Monoclinic K4Te3Se from first principles

K4Te3Se was built from CsTe (Pbam) by replacing 25% of the Te by Se in an ordered pattern, then replacing Cs by K.

How was it computed?
We optimised the atoms and lattice with plane-wave r2SCAN in VASP, keeping the symmetry. We then ran the hybrid HSE06 (VASP) on the result. For comparison we relaxed it with PBEsol (GPAW).

Computing times, on virtual CPUs of a shared Intel Xeon server
Method | k-points | One run
r2SCAN (VASP) | 5×3×6 | not given
PBEsol (GPAW) | 5×3×6 | 2.8 min on 2 CPUs
TASK (VASP) | 5×3×6 | not given
Hartree-Fock (VASP) | 3×2×3 | not given
HSE06 (VASP) | 3×2×3 | not given
One run is the wall time to compute the 8-atom cell from scratch, at fixed geometry with those k-points, plus any analysis of its bands, orbitals and charges, which differs between methods.

Spin-orbit coupling is left out of the properties listed below, though the crystal holds Te. Optical values are for the mean permittivity over polarisations, from direct transitions, broadened by 0.1 eV or more, and lack excitons, local fields and phonons. They have a k-mesh of their own (8×4×10), which can leave them a few per cent off. For HSE06 they come from the transitions of r2SCAN, all moved by the difference between the direct gaps, which can jump by a few tenths of an eV where that gap changes its k-point or its bands. The onset of absorption is not the band gap. In tests on known crystals, it was typically 23% too low in PBEsol and 8% too low in r2SCAN, but 9% too high with the hybrid HSE06. In tests on transparent crystals, the index at 589 nm was typically 11% too high in PBEsol and 6% too high in r2SCAN, and 3 or 4% off with the hybrid HSE06.

Where are the atoms?
The crystal is monoclinic, Pm (No. 6), with a = 5.600 Å, b = 4.668 Å, c = 10.598 Å, β = 90.6°. Its sites are Se 1b (0.122, 1/2, 0.4017); Te 1b (0.844, 1/2, 0.6030), 1b (0.657, 1/2, 0.1083), 1b (0.358, 1/2, 0.8897); K 1a (0.182, 0, 0.1435), 1a (0.833, 0, 0.8667), 1a (0.689, 0, 0.3669), 1a (0.315, 0, 0.6202).

What is known of its stability?
At 0 K, PBEsol finds no imaginary vibration at the zone centre.

What does the calculation predict?
Property | r2SCAN | HSE06 | PBEsol
Band gap (eV) | 1.00 | 1.48 | 0.63
Formation energy (eV/atom) | −1.023 | n/a | −0.823
Volume per atom (Å³) | 34.63 | n/a | 32.49
Onset of strong absorption (10 per μm), in eV | 1.84 | 2.32 | 1.54
Reflectance at 589 nm (%) | 36.2 | 25.3 | 33.7
Refractive index at 589 nm | 2.93 | 3.03 | 2.63

In r2SCAN the gap is indirect; the valence edge is mainly Te p; the conduction edge is mainly Te p. Hartree-Fock typically makes a semiconductor's gap 5.9 eV too wide. Hartree-Fock in the program VASP disagrees on the band gap, giving 7.03 eV.